Relaxed structures: SnPtS4

In SnPtS4, every S atom was replaced by Se or Te. Each began in the structure of SnPtS4, and the atoms and the lattice relaxed within its symmetry.

SnPtSe4 (P2/m), held on the lattice of SnPtS4, relaxed in PBE+D3(BJ) (VASP):
{"group": "P2/m", "cell": {"a": 5.3, "b": 3.628, "c": 6.251, "beta": 90.78}, "sites": [["Pt", "1a", 0, 0, 0], ["Se", "2m", 0.2959, 0, 0.3189], ["Se", "2n", 0.2686, 0.5, 0.8536], ["Sn", "1f", 0, 0.5, 0.5]]}
